Relaxed structures: Hf2Au2In

Films of Hf2Au2In were cut with (100) or (101) faces. Each has the bulk's composition, and bare surfaces. The in-plane lattice was held at the bulk's, and all atoms relaxed.

The (100) surface of Hf2Au2In (P42/mnm), 11.2 Å film, relaxed in r2SCAN:
30
Lattice="7.5468 0 0 0 6.9814 0 0 0 23.4554" pbc="T T F"
Hf 2.368 0 6.825
Au 4.669 1.673 6.828
Au 4.669 5.308 6.828
Hf 2.445 3.491 7.108
In 7.507 1.794 7.624
In 7.507 5.187 7.624
Hf 5.004 3.491 8.968
Hf 5.407 0 9.092
Au 2.858 1.434 9.071
Au 2.858 5.547 9.071
Hf 1.398 3.491 10.246
Hf 1.081 0 10.629
Au 6.555 2.008 10.723
Au 6.555 4.974 10.723
In 3.773 1.88 11.728
In 3.773 5.101 11.728
Au 0.992 2.008 12.732
Au 0.992 4.974 12.732
Hf 6.466 0 12.826
Hf 6.149 3.491 13.209
Hf 2.14 0 14.363
Au 4.689 1.434 14.385
Au 4.689 5.547 14.385
Hf 2.543 3.491 14.487
In 0.04 1.794 15.831
In 0.04 5.187 15.831
Hf 5.102 3.491 16.347
Hf 5.178 0 16.631
Au 2.878 1.673 16.628
Au 2.878 5.308 16.628

The (100) surface of Hf2Au2In (P42/mnm), 11.2 Å film, relaxed in PBEsol:
30
Lattice="7.4978 0 0 0 6.9352 0 0 0 23.4554" pbc="T T F"
Hf 2.332 0 6.821
Au 4.659 1.622 6.882
Au 4.659 5.313 6.882
Hf 2.449 3.468 7.128
In 7.465 1.787 7.714
In 7.465 5.148 7.714
Hf 4.912 3.468 9.005
Au 2.831 1.409 9.072
Au 2.831 5.526 9.072
Hf 5.355 0 9.163
Hf 1.412 3.468 10.255
Hf 1.086 0 10.673
Au 6.518 2.017 10.728
Au 6.518 4.918 10.728
In 3.749 1.819 11.728
In 3.749 5.116 11.728
Au 0.98 2.017 12.727
Au 0.98 4.918 12.727
Hf 6.412 0 12.782
Hf 6.086 3.468 13.2
Hf 2.142 0 14.292
Au 4.667 1.409 14.383
Au 4.667 5.526 14.383
Hf 2.586 3.468 14.45
In 0.033 1.787 15.741
In 0.033 5.148 15.741
Hf 5.049 3.468 16.327
Hf 5.166 0 16.635
Au 2.839 1.622 16.573
Au 2.839 5.313 16.573

The (101) surface of Hf2Au2In (P42/mnm), 10.2 Å film, relaxed in r2SCAN:
40
Lattice="7.5468 0 0 0 10.2808 0 0 0 21.694" pbc="T T F"
Au 4.789 3.104 6.566
Au 6.531 8.244 6.566
Hf 6.597 0.91 6.757
Hf 4.724 6.051 6.757
In 0.008 3.793 7.028
In 3.766 8.933 7.028
Hf 2.322 1.815 7.361
Hf 1.451 6.956 7.361
Au 2.684 4.532 7.785
Au 1.089 9.673 7.785
Au 4.702 0.996 8.667
Au 6.618 6.136 8.667
Hf 5.162 3.851 9.254
Hf 6.159 8.991 9.254
In 0.01 1.646 9.622
In 3.763 6.786 9.622
Au 2.796 2.487 10.022
Au 0.977 7.627 10.022
Hf 1.216 4.773 10.149
Hf 2.557 9.913 10.149
Hf 4.99 1.168 11.545
Hf 6.331 6.309 11.545
Au 6.57 3.454 11.672
Au 4.751 8.595 11.672
In 3.784 4.295 12.072
In 7.537 9.435 12.072
Hf 1.388 2.09 12.44
Hf 2.385 7.231 12.44
Au 0.929 4.945 13.027
Au 2.845 10.085 13.027
Au 6.458 1.409 13.909
Au 4.862 6.549 13.909
Hf 6.096 4.126 14.333
Hf 5.225 9.266 14.333
In 3.781 2.148 14.666
In 7.539 7.288 14.666
Hf 2.823 5.031 14.937
Hf 0.95 10.171 14.937
Au 1.016 2.837 15.128
Au 2.758 7.977 15.128

The (101) surface of Hf2Au2In (P42/mnm), 10.2 Å film, relaxed in PBEsol:
40
Lattice="7.4978 0 0 0 10.2135 0 0 0 21.694" pbc="T T F"
Au 4.757 3.06 6.601
Au 6.489 8.167 6.601
Hf 6.554 0.87 6.769
Hf 4.693 5.977 6.769
In 7.497 3.757 7.074
In 3.75 8.864 7.074
Hf 2.299 1.776 7.374
Hf 1.45 6.883 7.374
Au 2.669 4.476 7.812
Au 1.079 9.583 7.812
Au 4.673 0.999 8.676
Au 6.574 6.106 8.676
Hf 5.133 3.832 9.274
Hf 6.113 8.938 9.274
In 0.006 1.631 9.625
In 3.743 6.738 9.625
Au 2.774 2.474 10.013
Au 0.975 7.581 10.013
Hf 1.186 4.739 10.158
Hf 2.563 9.846 10.158
Hf 4.935 1.163 11.536
Hf 6.312 6.27 11.536
Au 6.523 3.428 11.681
Au 4.723 8.535 11.681
In 3.755 4.271 12.069
In 7.491 9.378 12.069
Hf 1.384 2.07 12.42
Hf 2.364 7.177 12.42
Au 0.924 4.903 13.018
Au 2.825 10.01 13.018
Au 6.418 1.426 13.882
Au 4.828 6.533 13.882
Hf 6.048 4.126 14.32
Hf 5.198 9.232 14.32
In 3.748 2.145 14.62
In 0.001 7.252 14.62
Hf 2.805 5.032 14.925
Hf 0.944 10.139 14.925
Au 1.008 2.842 15.093
Au 2.741 7.949 15.093
